Computed properties of Sc6InGaN8 (Immm)

Sc6InGaN8 was modelled from Sc3AlN4 (Cmmm; itself made from ScN by substitution) by replacing Al by In, then replacing 50% of the In by Ga in an ordered pattern.

How was it computed?
The DFT code relaxed the cell in LDA, with the DFT code's soft PAW datasets, plane waves to 420 eV, Gaussian smearing of 0.02 eV. That geometry also served for the hybrid HSE06. A copy was also relaxed with the machine-learned potential PET-OMat-S.

Computing times, on virtual CPUs of a shared Intel Xeon (Granite Rapids) server
Method | k-points | One run
LDA | 5×5×5 | 62 s on 1 CPU
r2SCAN+SOC | 5×5×5 | 6.2 min on 2 CPUs
HSE06 | 3×3×3 | 3.3 min on 2 CPUs
PET-OMat-S | n/a | under 1 s on 1 CPU
One run is the wall time to compute the 16-atom cell from scratch, at fixed geometry with those k-points, plus any analysis of its bands, orbitals and charges, which differs between methods.

What does the calculation predict?
Property | LDA | HSE06 | PET-OMat-S
Band gap (eV) | 0.49 | 1.68 | n/a
Formation energy (eV/atom) | −1.710 | n/a | −1.412
Volume per atom (Å³) | 10.86 | n/a | 11.54
Bulk modulus (GPa) | 222 | n/a | 191
Harmonic-mean electron mass (m_e) | 0.229 | n/a | n/a

In LDA the gap is direct in this ordered cell; the valence edge is mainly N p; the conduction edge is mainly Sc d.

What is known of its stability?
At 0 K, LDA finds no imaginary vibration at the zone centre. Its LDA energy of mixing from Sc3InN4 and Sc3GaN4 in the Cmmm structure is +8 meV/atom.

Where are the atoms?
data_Sc6InGaN8
_symmetry_space_group_name_H-M 'Immm'
_symmetry_Int_Tables_number 71
_cell_length_a 6.205
_cell_length_b 6.271
_cell_length_c 8.929
_cell_angle_alpha 90
_cell_angle_beta 90
_cell_angle_gamma 90
loop_
_atom_site_label
_atom_site_fract_x
_atom_site_fract_y
_atom_site_fract_z
N1 0 0.5 0.2458
N2 0 0 0.2425
N3 0.2503 0.242 0
Ga1 0.5 0 0
In1 0 0 0.5
Sc1 0 0 0
Sc2 0 0.5 0
Sc3 0.25 0.25 0.25